Relaxed structures: Pd5AuBi4

Shear strain was applied to Pd5AuBi4 between [010] and [001]. The strain is the decrease of the right angle between them, in hundredths of a radian. Indices refer to the conventional cell of the ordered crystal (Immm). Only the atoms relaxed in the strained cells.

Pd5AuBi4 (Immm), unstable to distortion according to a learned potential, relaxed in PBEsol (GPAW):
{"group": "Immm", "cell": {"a": 3.878, "b": 8.695, "c": 12.285}, "sites": [["Au", "2d", 0, 0.5, 0], ["Bi", "4h", 0, 0.2579, 0.5], ["Bi", "4j", 0, 0.5, 0.2445], ["Pd", "2a", 0, 0, 0], ["Pd", "8l", 0, 0.1984, 0.172]]}

Pd5AuBi4 (Immm), +0.75% shear strain between [010] and [001], relaxed in r2SCAN (VASP):
{"group": "C2/m", "cell": {"a": 15.228, "b": 3.899, "c": 8.723, "beta": 124.52}, "sites": [["Au", "2c", 0, 0, 0.5], ["Bi", "4i", 0.0011, 0.5, 0.7601], ["Bi", "4i", 0.2412, 0, 0.7407], ["Pd", "2a", 0, 0, 0], ["Pd", "4i", 0.171, 0, 0.3673], ["Pd", "4i", 0.1726, 0, 0.978]]}

Pd5AuBi4 (Immm), +0.75% shear strain between [010] and [001], relaxed in PBEsol (GPAW):
{"group": "C2/m", "cell": {"a": 14.997, "b": 3.878, "c": 8.696, "beta": 125.01}, "sites": [["Au", "2c", 0, 0, 0.5], ["Bi", "4i", 0.0011, 0.5, 0.7591], ["Bi", "4i", 0.2445, 0, 0.7439], ["Pd", "2a", 0, 0, 0], ["Pd", "4i", 0.1711, 0, 0.3704], ["Pd", "4i", 0.1727, 0, 0.9752]]}

Pd5AuBi4 (Immm), +1.5% shear strain between [010] and [001], relaxed in r2SCAN (VASP):
{"group": "C2/m", "cell": {"a": 15.174, "b": 3.899, "c": 8.723, "beta": 124.23}, "sites": [["Au", "2c", 0, 0, 0.5], ["Bi", "4i", 0.0022, 0.5, 0.7612], ["Bi", "4i", 0.2411, 0, 0.74], ["Pd", "2a", 0, 0, 0], ["Pd", "4i", 0.1702, 0, 0.3673], ["Pd", "4i", 0.1734, 0, 0.9796]]}

Pd5AuBi4 (Immm), +1.5% shear strain between [010] and [001], relaxed in PBEsol (GPAW):
{"group": "C2/m", "cell": {"a": 14.944, "b": 3.878, "c": 8.696, "beta": 124.72}, "sites": [["Au", "2c", 0, 0, 0.5], ["Bi", "4i", 0.0023, 0.5, 0.7603], ["Bi", "4i", 0.2445, 0, 0.7433], ["Pd", "2a", 0, 0, 0], ["Pd", "4i", 0.1703, 0, 0.3703], ["Pd", "4i", 0.1735, 0, 0.9768]]}

Pd5AuBi4 (Immm), +2.25% shear strain between [010] and [001], relaxed in r2SCAN (VASP):
{"group": "C2/m", "cell": {"a": 15.121, "b": 3.899, "c": 8.723, "beta": 123.93}, "sites": [["Au", "2c", 0, 0, 0.5], ["Bi", "4i", 0.0032, 0.5, 0.7622], ["Bi", "4i", 0.2411, 0, 0.7394], ["Pd", "2a", 0, 0, 0], ["Pd", "4i", 0.1694, 0, 0.3672], ["Pd", "4i", 0.1742, 0, 0.9811]]}

Pd5AuBi4 (Immm), +2.25% shear strain between [010] and [001], relaxed in PBEsol (GPAW):
{"group": "C2/m", "cell": {"a": 14.891, "b": 3.878, "c": 8.697, "beta": 124.44}, "sites": [["Au", "2c", 0, 0, 0.5], ["Bi", "4i", 0.0035, 0.5, 0.7614], ["Bi", "4i", 0.2446, 0, 0.7429], ["Pd", "2a", 0, 0, 0], ["Pd", "4i", 0.1695, 0, 0.3704], ["Pd", "4i", 0.1743, 0, 0.9783]]}
